Relaxed structures: Fe

In pure Fe, every Fe atom was replaced by Ru or W. Each began in the structure of Fe, and the atoms and the lattice relaxed within its symmetry.

W (I4/mmm), unstable to distortion according to a learned potential, relaxed in PBE (VASP):
{"group": "I4/mmm", "cell": {"a": 2.69, "c": 4.568}, "sites": [["W", "2a", 0, 0, 0]]}
